Relaxed structures: LuScTa2O8

One point defect at a time was put into LuScTa2O8: O vacancy (next to 1 Lu, 1 Sc and 1 Ta); Ta vacancy (site 1 of 2). The perfect cell has 24 atoms. Its lattice was held, and the atoms relaxed.

A neutral O vacancy (next to 1 Lu, 1 Sc and 1 Ta) in LuScTa2O8 (P2), 24-atom cell, relaxed in r2SCAN (VASP):
23
Lattice="-4.5543 0 -5.2991 5.2811 0 -5.0358 4.9177 -5.714 0.1316" pbc="T T T"
O 4.433 -5.081 -9.484
O 1.78 -0.655 -8.526
Ta 3.002 -1.837 -7.69
Lu 5.479 -4.616 -7.6
O -0.714 -0.651 -6.97
O 4.249 -0.695 -6.834
O 3.945 -3.423 -6.638
O 1.772 -2.296 -6.17
O 1.619 -5.106 -5.858
O 6.513 -5.12 -5.718
Ta 2.829 -3.87 -5.086
Sc 0.394 -1.09 -5.143
Ta 7.753 -3.891 -4.977
Sc 5.304 -1.059 -5.036
O 4.069 -5.069 -4.303
O -1.075 -2.272 -4.203
O 3.807 -2.209 -4.073
O 1.656 -3.349 -3.584
O 6.597 -3.409 -3.434
Ta 2.631 -1.786 -2.537
Lu 5.133 -4.651 -2.429
O 3.56 -3.493 -1.507
O 1.43 -2.27 -1.003

A neutral O vacancy (next to 1 Lu, 1 Sc and 1 Ta) in LuScTa2O8 (P2), 24-atom cell, relaxed in PBEsol (VASP):
23
Lattice="-4.5407 0 -5.2751 5.2663 0 -5.014 4.9035 -5.6935 0.1306" pbc="T T T"
O 4.433 -5.064 -9.447
O 1.772 -0.644 -8.491
Ta 2.997 -1.828 -7.657
Lu 5.465 -4.594 -7.57
O -0.701 -0.644 -6.926
O 4.244 -0.688 -6.798
O 3.936 -3.408 -6.614
O 1.764 -2.289 -6.142
O 1.615 -5.098 -5.837
O 6.489 -5.114 -5.699
Ta 2.818 -3.851 -5.063
Sc 0.399 -1.09 -5.118
Ta 7.72 -3.88 -4.95
Sc 5.295 -1.056 -5.013
O 4.063 -5.052 -4.285
O -1.073 -2.263 -4.191
O 3.797 -2.195 -4.057
O 1.639 -3.324 -3.573
O 6.57 -3.393 -3.416
Ta 2.641 -1.79 -2.511
Lu 5.12 -4.64 -2.419
O 3.534 -3.481 -1.522
O 1.423 -2.267 -0.986

A neutral Ta vacancy (site 1 of 2) in LuScTa2O8 (P2), 24-atom cell, spin-polarized, relaxed in r2SCAN (VASP):
23
Lattice="-4.5543 0 -5.2991 5.2811 0 -5.0358 4.9177 -5.714 0.1316" pbc="T T T"
O 4.418 -5.215 -9.424
O 1.699 -0.522 -8.631
Ta 3.297 -1.434 -8.036
Lu 5.463 -4.54 -7.62
O -0.609 -0.522 -6.871
O 4.062 -0.422 -6.633
O 3.338 -2.911 -6.489
O 2.004 -2.457 -6.481
O -3.233 -0.102 -6.397
O 6.297 -2.629 -6.323
O 6.508 -5.215 -5.815
Sc 0.41 -1.157 -5.158
Ta 7.74 -4.075 -4.97
Sc 5.234 -1.157 -5.045
O -0.958 -0.102 -4.07
O -0.653 -2.629 -3.88
O 6.633 -3.185 -3.67
O 2.307 -2.911 -3.714
O 3.64 -2.457 -3.723
O 1.583 -0.422 -3.571
Lu 5.099 -4.591 -2.452
Ta 2.348 -1.434 -2.167
O 3.566 -3.185 -1.234

A neutral Ta vacancy (site 1 of 2) in LuScTa2O8 (P2), 24-atom cell, spin-polarized, relaxed in PBEsol (VASP):
23
Lattice="-4.5407 0 -5.2751 5.2663 0 -5.014 4.9035 -5.6935 0.1306" pbc="T T T"
O 4.402 -5.204 -9.383
O 1.691 -0.514 -8.599
Ta 3.285 -1.441 -8.002
Lu 5.448 -4.54 -7.586
O -0.603 -0.514 -6.835
O 4.059 -0.417 -6.6
O 2.02 -2.424 -6.454
O 3.342 -2.89 -6.443
O -3.22 -0.103 -6.362
O 6.285 -2.632 -6.283
O 6.493 -5.204 -5.79
Sc 0.405 -1.148 -5.133
Sc 5.224 -1.148 -5.025
Ta 7.718 -4.05 -4.949
O -0.958 -0.103 -4.058
O -0.656 -2.632 -3.876
O 2.287 -2.89 -3.716
O 3.609 -2.424 -3.705
O 6.611 -3.168 -3.637
O 1.57 -0.417 -3.558
Lu 5.085 -4.607 -2.442
Ta 2.345 -1.441 -2.157
O 3.558 -3.168 -1.246
